Relaxed structures: W2MoS5Se

In a sheet of W2MoS5Se, one S atom in 15 (site 4 of 5) was replaced by P, Br or Bi. All runs used one cell of 27 atoms, in which the atoms and the in-plane lattice relaxed.

P substituting for S (site 4 of 5) in a sheet of W2MoS5Se, 1 in 15, spin-polarized, relaxed in PBE (GPAW):
27
Lattice="7.2973 6.3257 0 -9.125 3.162 0 0 0 16.3092" pbc="T T F"
Se 0.617 1.759 6.511
Se 0.006 4.923 6.501
Se -0.603 8.081 6.501
S -2.445 2.809 6.683
S -5.434 3.873 6.684
S 3.082 3.873 6.684
P -3.043 5.974 6.657
S 5.461 5.972 6.683
S 2.477 7.037 6.675
Mo -1.232 1.403 8.235
W -4.24 2.46 8.244
W -7.262 3.515 8.228
W 1.252 3.527 8.228
Mo -1.839 4.565 8.23
W -4.839 5.628 8.248
W 3.665 5.629 8.244
W 0.651 6.685 8.215
Mo -2.448 7.729 8.23
S 0.02 4.933 9.748
S -0.585 8.078 9.748
S 0.625 1.76 9.75
S -2.431 2.807 9.797
S -5.455 3.859 9.802
S 3.057 3.879 9.802
S -3.026 5.977 9.8
S 5.474 5.979 9.797
S 2.449 7.032 9.801

Br substituting for S (site 4 of 5) in a sheet of W2MoS5Se, 1 in 15, spin-polarized, relaxed in PBE (GPAW):
27
Lattice="7.2865 6.3256 0 -9.115 3.1659 0 0 0 16.3092" pbc="T T F"
Br -3.088 5.968 6.321
Se 0.619 1.76 6.524
Se 0.026 4.909 6.522
Se -0.591 8.108 6.522
S -2.443 2.783 6.679
S -5.446 3.853 6.69
S 3.052 3.889 6.69
S 5.443 5.998 6.679
S 2.47 7.038 6.708
Mo -1.234 1.403 8.241
W -7.254 3.526 8.246
W 1.252 3.521 8.246
Mo -1.815 4.501 8.245
W -4.87 5.624 8.226
W 0.634 6.685 8.241
Mo -2.451 7.803 8.245
W -4.223 2.473 8.265
W 3.675 5.624 8.265
S -3.014 5.982 9.721
S 0.623 1.761 9.779
S -2.408 2.81 9.83
S -5.445 3.894 9.818
S 3.068 3.851 9.818
S 0.017 4.922 9.776
S 5.485 5.987 9.83
S 2.443 7.033 9.82
S -0.594 8.092 9.776

Bi substituting for S (site 4 of 5) in a sheet of W2MoS5Se, 1 in 15, spin-polarized, relaxed in PBE (GPAW):
27
Lattice="7.2621 6.3221 0 -9.091 3.1717 0 0 0 16.3092" pbc="T T F"
Bi -3.032 5.98 6.032
Se 0.614 1.759 6.537
Se 0.007 4.917 6.512
Se -0.605 8.096 6.512
S -2.442 2.786 6.688
S -5.401 3.877 6.716
S 3.078 3.88 6.716
S 5.42 5.993 6.688
S 2.459 7.038 6.712
Mo -1.844 4.527 8.237
W 0.621 6.684 8.237
Mo -2.469 7.77 8.237
Mo -1.229 1.404 8.262
W -4.211 2.47 8.277
W -7.237 3.527 8.254
W 1.243 3.524 8.254
W -4.819 5.636 8.289
W 3.661 5.63 8.277
S 0.624 1.761 9.784
S -2.412 2.813 9.838
S -5.439 3.882 9.839
S 3.045 3.861 9.839
S 0 4.926 9.775
S -3.002 5.986 9.773
S 5.458 5.979 9.838
S 2.42 7.03 9.826
S -0.608 8.085 9.775
